Relaxed structures: NaLiClBr

Hydrostatic pressure was applied to NaLiClBr. The atoms and the lattice relaxed at each pressure.

NaLiClBr (R3m), relaxed in LDA (GPAW):
{"group": "R3m", "cell": {"a": 3.802, "c": 18.851}, "sites": [["Br", "3a", 0, 0, 0.7577], ["Cl", "3a", 0, 0, 0.2434], ["Li", "3a", 0, 0, 0.5038], ["Na", "3a", 0, 0, 0.9951]]}

NaLiClBr (R3m), relaxed in LAK (VASP):
{"group": "R3m", "cell": {"a": 3.91, "c": 19.196}, "sites": [["Br", "3a", 0, 0, 0.2439], ["Cl", "3a", 0, 0, 0.7549], ["Li", "3a", 0, 0, 0.4969], ["Na", "3a", 0, 0, 0.0043]]}

NaLiClBr (R3m), relaxed in optB88-vdW (CP2K):
{"group": "R3m", "cell": {"a": 3.921, "c": 19.392}, "sites": [["Br", "3a", 0, 0, 0.2424], ["Cl", "3a", 0, 0, 0.756], ["Li", "3a", 0, 0, 0.4965], ["Na", "3a", 0, 0, 0.005]]}

NaLiClBr (R3m), at 0.5 GPa, relaxed in PBE (VASP):
{"group": "R3m", "cell": {"a": 3.924, "c": 19.441}, "sites": [["Br", "3a", 0, 0, 0.2421], ["Cl", "3a", 0, 0, 0.7562], ["Li", "3a", 0, 0, 0.4968], ["Na", "3a", 0, 0, 0.0048]]}

NaLiClBr (R3m), at 0.5 GPa, relaxed in LDA (GPAW):
{"group": "R3m", "cell": {"a": 3.783, "c": 18.77}, "sites": [["Br", "3a", 0, 0, 0.2423], ["Cl", "3a", 0, 0, 0.7567], ["Li", "3a", 0, 0, 0.4961], ["Na", "3a", 0, 0, 0.0049]]}

NaLiClBr (R3m), at 0.5 GPa, relaxed in LAK (VASP):
{"group": "R3m", "cell": {"a": 3.894, "c": 19.102}, "sites": [["Br", "3a", 0, 0, 0.756], ["Cl", "3a", 0, 0, 0.2448], ["Li", "3a", 0, 0, 0.5032], ["Na", "3a", 0, 0, 0.996]]}

NaLiClBr (R3m), at 0.5 GPa, relaxed in optB88-vdW (CP2K):
{"group": "R3m", "cell": {"a": 3.897, "c": 19.282}, "sites": [["Br", "3a", 0, 0, 0.7575], ["Cl", "3a", 0, 0, 0.2438], ["Li", "3a", 0, 0, 0.5036], ["Na", "3a", 0, 0, 0.9951]]}

NaLiClBr (R3m), at 1 GPa, relaxed in PBE (VASP):
{"group": "R3m", "cell": {"a": 3.9, "c": 19.334}, "sites": [["Br", "3a", 0, 0, 0.2421], ["Cl", "3a", 0, 0, 0.7564], ["Li", "3a", 0, 0, 0.4967], ["Na", "3a", 0, 0, 0.0048]]}

NaLiClBr (R3m), at 1 GPa, relaxed in LDA (GPAW):
{"group": "R3m", "cell": {"a": 3.765, "c": 18.691}, "sites": [["Br", "3a", 0, 0, 0.2423], ["Cl", "3a", 0, 0, 0.7567], ["Li", "3a", 0, 0, 0.496], ["Na", "3a", 0, 0, 0.0049]]}

NaLiClBr (R3m), at 1 GPa, relaxed in LAK (VASP):
{"group": "R3m", "cell": {"a": 3.879, "c": 19.017}, "sites": [["Br", "3a", 0, 0, 0.244], ["Cl", "3a", 0, 0, 0.7553], ["Li", "3a", 0, 0, 0.4967], ["Na", "3a", 0, 0, 0.004]]}

NaLiClBr (R3m), at 1 GPa, relaxed in optB88-vdW (CP2K):
{"group": "R3m", "cell": {"a": 3.875, "c": 19.187}, "sites": [["Br", "3a", 0, 0, 0.7575], ["Cl", "3a", 0, 0, 0.2437], ["Li", "3a", 0, 0, 0.5037], ["Na", "3a", 0, 0, 0.9951]]}

NaLiClBr (R3m), at 1.5 GPa, relaxed in PBE (VASP):
{"group": "R3m", "cell": {"a": 3.877, "c": 19.235}, "sites": [["Br", "3a", 0, 0, 0.7579], ["Cl", "3a", 0, 0, 0.2435], ["Li", "3a", 0, 0, 0.5035], ["Na", "3a", 0, 0, 0.9952]]}

NaLiClBr (R3m), at 1.5 GPa, relaxed in LDA (GPAW):
{"group": "R3m", "cell": {"a": 3.748, "c": 18.617}, "sites": [["Br", "3a", 0, 0, 0.7577], ["Cl", "3a", 0, 0, 0.2432], ["Li", "3a", 0, 0, 0.504], ["Na", "3a", 0, 0, 0.9951]]}

NaLiClBr (R3m), at 1.5 GPa, relaxed in LAK (VASP):
{"group": "R3m", "cell": {"a": 3.859, "c": 18.966}, "sites": [["Br", "3a", 0, 0, 0.756], ["Cl", "3a", 0, 0, 0.2446], ["Li", "3a", 0, 0, 0.5034], ["Na", "3a", 0, 0, 0.996]]}

NaLiClBr (R3m), at 1.5 GPa, relaxed in optB88-vdW (CP2K):
{"group": "R3m", "cell": {"a": 3.855, "c": 19.097}, "sites": [["Br", "3a", 0, 0, 0.7576], ["Cl", "3a", 0, 0, 0.2436], ["Li", "3a", 0, 0, 0.5038], ["Na", "3a", 0, 0, 0.9951]]}
